Crystal record: TaNbNi (Fddd)

The starting structure is a calculated one from the Alexandria database (agm001038796).

Method
We optimised the atoms and lattice with plane-wave r2SCAN in our DFT code, keeping the symmetry. We then ran the hybrid HSE06 (our DFT code) on the result. For comparison we relaxed it with PBEsol (our DFT code) and the machine-learned potential MACE-MPA-0.

Computing times, on virtual CPUs of a shared AMD EPYC server
Method | k-points | One run
r2SCAN (our DFT code) | 7×7×7 | 1.9 min on 1 CPU
r2SCAN (VASP) | 7×7×7 | not given
PBEsol (our DFT code) | 7×7×7 | 73 s on 1 CPU
r2SCAN (our DFT code, second run) | 7×7×7 | 92 s on 1 CPU
MVS (VASP) | 7×7×7 | not given
HSE06 (our DFT code) | 7×7×7 | 64 s on 16 CPUs
MACE-MPA-0 | n/a | under 1 s on 1 CPU
One run is the wall time to compute the 12-atom cell from scratch, at fixed geometry with those k-points, plus any analysis of its bands, orbitals and charges, which differs between methods.

The properties listed below are for a state with no moment on Ni. HSE06 tends to make a metal's bands too wide and its moments too large, so a GGA is often nearer to measurement. The density of states is a broadened average over interpolated bands, and can be 20% or more from the value at the Fermi level itself.

Structure
Orthorhombic, Fddd (No. 70, origin choice 1), with a = 5.057 Å, b = 8.431 Å, c = 17.476 Å
Ni 16g (0, 0, 0.3764)
Nb 16g (0, 0, 0.0786)
Ta 16f (0, 0.328, 0)

Properties
Formation energy (eV/atom): r2SCAN gives −0.192, PBEsol gives −0.203, MACE-MPA-0 gives −0.195
Volume per atom (Å³): r2SCAN gives 15.52, PBEsol gives 15.24, MACE-MPA-0 gives 16.00
Bulk modulus (GPa): PBEsol gives 220, MACE-MPA-0 gives 208
Density of states within 0.4 eV of E_F (states/eV per atom): r2SCAN gives 0.99, HSE06 gives 0.80, PBEsol gives 1.04
Shear modulus (GPa): PBEsol gives 74, MACE-MPA-0 gives 56
Debye temperature from elasticity (K): PBEsol gives 333, MACE-MPA-0 gives 295
Highest phonon at Γ (cm⁻¹): PBEsol gives 322, MACE-MPA-0 gives 264

It has no band gap in r2SCAN. It has none in HSE06 either.

Stability
At 0 K, PBEsol finds no imaginary vibration at the zone centre.